Relaxed structures: Ga2Te5

The amount of Zn in Ga2Te5 was varied, by putting it in place of one Ga atom in cells of 56, 28 and 14 atoms. In each cell the atoms and the lattice relaxed.

Ga2Te5 (I4/m), relaxed in PBEsol+U (VASP):
{"group": "I4/m", "cell": {"a": 7.875, "c": 6.813}, "sites": [["Ga", "4d", 0, 0.5, 0.25], ["Te", "2a", 0, 0, 0], ["Te", "8h", 0.1702, 0.694, 0.5]]}

Ga2Te5 (I4/m), relaxed in r2SCAN+D4 (our DFT code):
{"group": "I4/m", "cell": {"a": 8.03, "c": 6.879}, "sites": [["Ga", "4d", 0, 0.5, 0.25], ["Te", "2a", 0, 0, 0], ["Te", "8h", 0.1699, 0.6836, 0.5]]}

Ga2Te5 (I4/m), relaxed in LDA (CP2K):
{"group": "I4/m", "cell": {"a": 7.853, "c": 6.801}, "sites": [["Ga", "4d", 0, 0.5, 0.25], ["Te", "2a", 0, 0, 0], ["Te", "8h", 0.1677, 0.6942, 0.5]]}

Zn substituting for Ga in Ga2Te5 (I4/m), 6.25% Zn, relaxed in r2SCAN (our DFT code):
{"group": "I-4", "cell": {"a": 16.214, "c": 13.868}, "sites": [["Ga", "2b", 0, 0, 0.5], ["Ga", "2c", 0, 0.5, 0.25], ["Ga", "2d", 0, 0.5, 0.75], ["Ga", "4e", 0, 0, 0.2492], ["Ga", "4f", 0, 0.5, 0.5016], ["Ga", "8g", 0.249, 0.7496, 0.2493], ["Ga", "8g", 0.2491, 0.7507, 0.9996], ["Te", "8g", 0.0001, 0.7494, 0.376], ["Te", "8g", 0.0016, 0.754, 0.8728], ["Te", "8g", 0.0851, 0.5898, 0.6253], ["Te", "8g", 0.0852, 0.5894, 0.1246], ["Te", "8g", 0.0855, 0.0895, 0.6247], ["Te", "8g", 0.0857, 0.0898, 0.1262], ["Te", "8g", 0.1588, 0.8353, 0.125], ["Te", "8g", 0.1596, 0.335, 0.1249], ["Te", "8g", 0.1616, 0.8354, 0.6239], ["Te", "8g", 0.1618, 0.336, 0.6263], ["Zn", "2a", 0, 0, 0]]}

Zn substituting for Ga in Ga2Te5 (I4/m), 6.25% Zn, relaxed in PBEsol (our DFT code):
{"group": "I-4", "cell": {"a": 15.644, "c": 13.666}, "sites": [["Ga", "2b", 0, 0, 0.5], ["Ga", "2c", 0, 0.5, 0.25], ["Ga", "2d", 0, 0.5, 0.75], ["Ga", "4e", 0, 0, 0.2485], ["Ga", "4f", 0, 0.5, 0.5013], ["Ga", "8g", 0.2495, 0.7497, 0.2491], ["Ga", "8g", 0.2495, 0.7504, 0.9997], ["Te", "8g", 0.0007, 0.75, 0.3754], ["Te", "8g", 0.0013, 0.7532, 0.8731], ["Te", "8g", 0.0843, 0.0983, 0.625], ["Te", "8g", 0.0846, 0.0984, 0.1253], ["Te", "8g", 0.0846, 0.5984, 0.6252], ["Te", "8g", 0.0848, 0.5978, 0.1247], ["Te", "8g", 0.1507, 0.8345, 0.1248], ["Te", "8g", 0.1513, 0.3342, 0.1252], ["Te", "8g", 0.1523, 0.8346, 0.6242], ["Te", "8g", 0.1528, 0.3351, 0.6261], ["Zn", "2a", 0, 0, 0]]}

Zn substituting for Ga in Ga2Te5 (I4/m), 6.25% Zn, relaxed in r2SCAN+D4 (our DFT code):
{"group": "I-4", "cell": {"a": 15.972, "c": 13.793}, "sites": [["Ga", "2b", 0, 0, 0.5], ["Ga", "2c", 0, 0.5, 0.25], ["Ga", "2d", 0, 0.5, 0.75], ["Ga", "4e", 0, 0, 0.249], ["Ga", "4f", 0, 0.5, 0.5016], ["Ga", "8g", 0.2492, 0.7497, 0.2492], ["Ga", "8g", 0.2492, 0.7506, 0.9996], ["Te", "8g", 0.0003, 0.7497, 0.3758], ["Te", "8g", 0.0016, 0.7539, 0.8729], ["Te", "8g", 0.0843, 0.5932, 0.6252], ["Te", "8g", 0.0844, 0.093, 0.6248], ["Te", "8g", 0.0846, 0.5925, 0.1246], ["Te", "8g", 0.0849, 0.0932, 0.126], ["Te", "8g", 0.1556, 0.8345, 0.1249], ["Te", "8g", 0.1564, 0.3342, 0.1251], ["Te", "8g", 0.1581, 0.8345, 0.6239], ["Te", "8g", 0.1583, 0.3351, 0.6262], ["Zn", "2a", 0, 0, 0]]}

Zn substituting for Ga in Ga2Te5 (I4/m), 6.25% Zn, relaxed in LDA (CP2K):
{"group": "I-4", "cell": {"a": 15.611, "c": 13.643}, "sites": [["Ga", "2b", 0, 0, 0.5], ["Ga", "2c", 0, 0.5, 0.25], ["Ga", "2d", 0, 0.5, 0.75], ["Ga", "4e", 0, 0, 0.2486], ["Ga", "4f", 0, 0.5, 0.5012], ["Ga", "8g", 0.2493, 0.7497, 0.2491], ["Ga", "8g", 0.2495, 0.7503, 0.9997], ["Te", "8g", 0.0007, 0.7498, 0.3756], ["Te", "8g", 0.0012, 0.7528, 0.8732], ["Te", "8g", 0.0832, 0.5986, 0.6252], ["Te", "8g", 0.0832, 0.0984, 0.6249], ["Te", "8g", 0.0835, 0.598, 0.1247], ["Te", "8g", 0.0835, 0.0983, 0.1252], ["Te", "8g", 0.1506, 0.8335, 0.1247], ["Te", "8g", 0.1511, 0.3329, 0.1251], ["Te", "8g", 0.1523, 0.8334, 0.6243], ["Te", "8g", 0.1526, 0.3337, 0.6261], ["Zn", "2a", 0, 0, 0]]}

Zn substituting for Ga in Ga2Te5 (I4/m), 12.5% Zn, relaxed in r2SCAN (our DFT code):
{"group": "I-4", "cell": {"a": 11.396, "c": 13.9}, "sites": [["Ga", "2a", 0, 0, 0], ["Ga", "2c", 0, 0.5, 0.25], ["Ga", "2d", 0, 0.5, 0.75], ["Ga", "4e", 0, 0, 0.2496], ["Ga", "4f", 0, 0.5, 0.0007], ["Te", "8g", 0.0051, 0.3247, 0.8753], ["Te", "8g", 0.0054, 0.8238, 0.6262], ["Te", "8g", 0.0067, 0.3236, 0.3745], ["Te", "8g", 0.0067, 0.8243, 0.1246], ["Te", "8g", 0.2451, 0.2481, 0.6265], ["Zn", "2b", 0, 0, 0.5]]}

Zn substituting for Ga in Ga2Te5 (I4/m), 12.5% Zn, relaxed in PBEsol (our DFT code):
{"group": "I-4", "cell": {"a": 11.017, "c": 13.685}, "sites": [["Ga", "2a", 0, 0, 0], ["Ga", "2c", 0, 0.5, 0.25], ["Ga", "2d", 0, 0.5, 0.75], ["Ga", "4e", 0, 0, 0.2506], ["Ga", "4f", 0, 0.5, 0.0008], ["Te", "8g", 0.0143, 0.3173, 0.8752], ["Te", "8g", 0.0146, 0.8169, 0.1249], ["Te", "8g", 0.015, 0.8168, 0.6253], ["Te", "8g", 0.0153, 0.3161, 0.3745], ["Te", "8g", 0.2459, 0.2489, 0.6267], ["Zn", "2b", 0, 0, 0.5]]}

Zn substituting for Ga in Ga2Te5 (I4/m), 12.5% Zn, relaxed in r2SCAN+D4 (our DFT code):
{"group": "I-4", "cell": {"a": 11.238, "c": 13.821}, "sites": [["Ga", "2a", 0, 0, 0], ["Ga", "2c", 0, 0.5, 0.25], ["Ga", "2d", 0, 0.5, 0.75], ["Ga", "4e", 0, 0, 0.2499], ["Ga", "4f", 0, 0.5, 0.0008], ["Te", "8g", 0.0089, 0.3225, 0.8753], ["Te", "8g", 0.0094, 0.8215, 0.6261], ["Te", "8g", 0.0102, 0.8221, 0.1247], ["Te", "8g", 0.0105, 0.3213, 0.3745], ["Te", "8g", 0.2451, 0.2483, 0.6265], ["Zn", "2b", 0, 0, 0.5]]}

Zn substituting for Ga in Ga2Te5 (I4/m), 12.5% Zn, relaxed in HSE06 (VASP):
{"group": "I-4", "cell": {"a": 11.317, "c": 13.891}, "sites": [["Ga", "2a", 0, 0, 0], ["Ga", "2c", 0, 0.5, 0.25], ["Ga", "2d", 0, 0.5, 0.75], ["Ga", "4e", 0, 0, 0.2493], ["Ga", "4f", 0, 0.5, 0.0008], ["Te", "8g", 0.004, 0.3238, 0.8754], ["Te", "8g", 0.0051, 0.8221, 0.6269], ["Te", "8g", 0.0063, 0.8233, 0.1245], ["Te", "8g", 0.0065, 0.3226, 0.3745], ["Te", "8g", 0.2444, 0.2479, 0.6264], ["Zn", "2b", 0, 0, 0.5]]}

Zn substituting for Ga in Ga2Te5 (I4/m), 12.5% Zn, relaxed in LDA (CP2K):
{"group": "I-4", "cell": {"a": 10.995, "c": 13.665}, "sites": [["Ga", "2a", 0, 0, 0], ["Ga", "2c", 0, 0.5, 0.25], ["Ga", "2d", 0, 0.5, 0.75], ["Ga", "4e", 0, 0, 0.2506], ["Ga", "4f", 0, 0.5, 0.0006], ["Te", "8g", 0.0158, 0.3185, 0.8751], ["Te", "8g", 0.016, 0.818, 0.6252], ["Te", "8g", 0.0161, 0.818, 0.1249], ["Te", "8g", 0.0166, 0.3173, 0.3746], ["Te", "8g", 0.2463, 0.2491, 0.6266], ["Zn", "2b", 0, 0, 0.5]]}

Zn substituting for Ga in Ga2Te5 (I4/m), 25% Zn, relaxed in r2SCAN (our DFT code):
{"group": "P-4", "cell": {"a": 7.988, "c": 6.981}, "sites": [["Ga", "1a", 0, 0, 0], ["Ga", "1b", 0, 0, 0.5], ["Ga", "1c", 0.5, 0.5, 0], ["Te", "2g", 0, 0.5, 0.2335], ["Te", "4h", 0.1691, 0.8153, 0.7506], ["Te", "4h", 0.3155, 0.3297, 0.7522], ["Zn", "1d", 0.5, 0.5, 0.5]]}

Zn substituting for Ga in Ga2Te5 (I4/m), 25% Zn, relaxed in PBEsol (our DFT code):
{"group": "P-4", "cell": {"a": 7.733, "c": 6.87}, "sites": [["Ga", "1a", 0, 0, 0], ["Ga", "1b", 0, 0, 0.5], ["Ga", "1c", 0.5, 0.5, 0], ["Te", "2g", 0, 0.5, 0.2324], ["Te", "4h", 0.1674, 0.7995, 0.751], ["Te", "4h", 0.3003, 0.3316, 0.7509], ["Zn", "1d", 0.5, 0.5, 0.5]]}

Zn substituting for Ga in Ga2Te5 (I4/m), 25% Zn, relaxed in PBEsol+U (VASP):
{"group": "P-4", "cell": {"a": 7.73, "c": 6.858}, "sites": [["Ga", "1a", 0, 0, 0], ["Ga", "1b", 0, 0, 0.5], ["Ga", "1c", 0.5, 0.5, 0], ["Te", "2g", 0, 0.5, 0.2334], ["Te", "4h", 0.1675, 0.7988, 0.7509], ["Te", "4h", 0.3006, 0.3322, 0.7494], ["Zn", "1d", 0.5, 0.5, 0.5]]}

Zn substituting for Ga in Ga2Te5 (I4/m), 25% Zn, relaxed in r2SCAN+D4 (our DFT code):
{"group": "P-4", "cell": {"a": 7.88, "c": 6.943}, "sites": [["Ga", "1a", 0, 0, 0], ["Ga", "1b", 0, 0, 0.5], ["Ga", "1c", 0.5, 0.5, 0], ["Te", "2g", 0, 0.5, 0.236], ["Te", "4h", 0.1674, 0.8094, 0.7505], ["Te", "4h", 0.3097, 0.3314, 0.7519], ["Zn", "1d", 0.5, 0.5, 0.5]]}

Zn substituting for Ga in Ga2Te5 (I4/m), 25% Zn, relaxed in HSE06 (our DFT code):
{"group": "P-4", "cell": {"a": 7.902, "c": 6.999}, "sites": [["Ga", "1a", 0, 0, 0], ["Ga", "1b", 0, 0, 0.5], ["Ga", "1c", 0.5, 0.5, 0], ["Te", "2g", 0, 0.5, 0.2506], ["Te", "4h", 0.1689, 0.8127, 0.7503], ["Te", "4h", 0.3123, 0.3296, 0.7533], ["Zn", "1d", 0.5, 0.5, 0.5]]}

Zn substituting for Ga in Ga2Te5 (I4/m), 25% Zn, relaxed in LDA (CP2K):
{"group": "P-4", "cell": {"a": 7.726, "c": 6.853}, "sites": [["Ga", "1a", 0, 0, 0], ["Ga", "1b", 0, 0, 0.5], ["Ga", "1c", 0.5, 0.5, 0], ["Te", "2g", 0, 0.5, 0.2321], ["Te", "4h", 0.1651, 0.7997, 0.7509], ["Te", "4h", 0.3007, 0.3339, 0.7505], ["Zn", "1d", 0.5, 0.5, 0.5]]}
